Crystal record: In2Mn2N3Cl3 (P-6m2)

In2Mn2N3Cl3 was built from Y2Mn2N3Cl3 (P-6m2; itself made from YMnO3 by substitution) by replacing Y by In.

PBE: plane-wave DFT (our DFT code), gave the structure
PBE+U: plane-wave DFT (VASP; U = 4 eV on Mn d), at the PBE geometry
PET-OMat-S: machine-learned potential, relaxed for itself

Computing times, on virtual CPUs of a shared Intel Xeon (Granite Rapids) server
Method | k-points | One run
PBE (our DFT code) | 10×10×2 | 90 s on 2 CPUs
PBE+U (VASP) | 10×10×2 | not given
r2SCAN (our DFT code) | 10×10×2 | 2 min on 4 CPUs
HSE06 (our DFT code) | 6×6×1 | 3.1 min on 2 CPUs
PET-OMat-S | n/a | under 1 s on 1 CPU
One run is the wall time to compute the 10-atom cell from scratch, at fixed geometry with those k-points, plus any analysis of its bands, orbitals and charges, which differs between methods.

A machine-learned potential finds that this structure, once disturbed, distorts and gains at least 83 meV per atom. The density of states is a broadened average over interpolated bands, and can be 20% or more from the value at the Fermi level itself. The formation energy's elemental references include antiferromagnetic fcc Mn. Bulk In2Mn2N3Cl3 was computed with parallel spins. At its relaxed geometry under PBE, the lower of two antiparallel starts ends within 15 meV per magnetic atom, so the true order is left open.

The crystal is hexagonal (P-6m2). Its primitive cell in extended XYZ format, in Å:
10
Lattice="3.6231 0 0 -1.8116 3.1377 0 0 0 15.005" pbc="T T T"
N 0 2.092 2.039
N 0 2.092 12.966
N 0 0 7.502
Cl 1.812 1.046 10.256
Cl 1.812 1.046 4.749
Cl 0 0 0
Mn 1.812 1.046 7.502
Mn 0 2.092 0
In 0 0 2.861
In 0 0 12.144

At 0 K, PET-OMat-S finds it unstable, with imaginary vibration in a supercell of 40 atoms (down to 186i cm⁻¹).

Property | PBE | PBE+U | PET-OMat-S
Formation energy (eV/atom) | −0.037 | n/a | −0.152
Spin moment per atom (μB) | 0.67 | 0.74 | n/a
Volume per atom (Å³) | 17.06 | n/a | 16.84
Bulk modulus (GPa) | n/a | n/a | 66
Density of states at E_F (states/eV per atom) | 0.16 | 0.17 | n/a

It has no band gap in PBE, and the states at the Fermi level are mainly N p and Mn d.